Crystal record: TiMn3Au8 (Immm)

TiMn3Au8 was derived from NbAu2 (I4/mmm) by replacing Nb by Mn, then replacing 25% of the Mn by Ti in an ordered pattern.

Structure relaxed by r2SCAN in a DFT program. Relaxed separately: PBEsol and the machine-learned potential MACE-MPA-0.

Computing times, on virtual CPUs of a shared AMD EPYC server
Method | k-points | One run
r2SCAN | 7×7×7 | 2.4 min on 2 CPUs
PBEsol | 7×7×7 | 93 s on 2 CPUs
MACE-MPA-0 | n/a | under 1 s on 1 CPU
PBEsol+DMFT (w2dynamics) | 8×8×8 | not given
One run is the wall time to compute the 12-atom cell from scratch, at fixed geometry with those k-points, plus any analysis of its bands, orbitals and charges, which differs between methods. DMFT's k-points and times are for primitive cells, which can have fewer atoms, and one run covers its bands and all the iterations of its loop.

The formation energy's elemental references include antiferromagnetic fcc Mn. The density of states is a broadened average over interpolated bands, and can be 20% or more from the value at the Fermi level itself. Bulk TiMn3Au8 was computed with parallel spins. At its relaxed geometry under PBEsol, the lower of two antiparallel starts ends about 30 meV per magnetic atom higher, and no other order was tried.

Property | r2SCAN | PBEsol | MACE-MPA-0
Formation energy (eV/atom) | −0.354 | −0.159 | −0.208
Spin moment per atom (μB) | 1.07 | 1.02 | n/a
Volume per atom (Å³) | 16.82 | 16.18 | 17.24
Bulk modulus (GPa) | n/a | 157 | 136
Density of states within 0.4 eV of E_F (states/eV per atom) | 0.37 | 0.44 | n/a

It has no band gap in r2SCAN. Dynamical mean-field theory (PBEsol+DMFT in w2dynamics; U = 6 eV and J = 0.76 eV on Mn d; U = 3.7 eV and J = 0.57 eV on Ti d) describes the paramagnet at 600 K. Such results depend on U and J. The paramagnet is a bad metal, in which d electrons of Mn scatter too strongly to form quasiparticles, so it has no mass enhancement. It has unscreened d moments of up to 3.9 μB.

At 0 K, r2SCAN finds no imaginary vibration at the zone centre.

The crystal is orthorhombic, Immm (No. 71), with a = 4.815 Å, b = 8.695 Å, c = 9.644 Å. Its sites are Ti 2a (0, 0, 0); Mn 2c (0, 0, 1/2), 4j (0, 1/2, 0.247); Au 4h (1/2, 0.161, 0), 4g (0, 0.338, 0), 8l (0, 0.161, 0.248).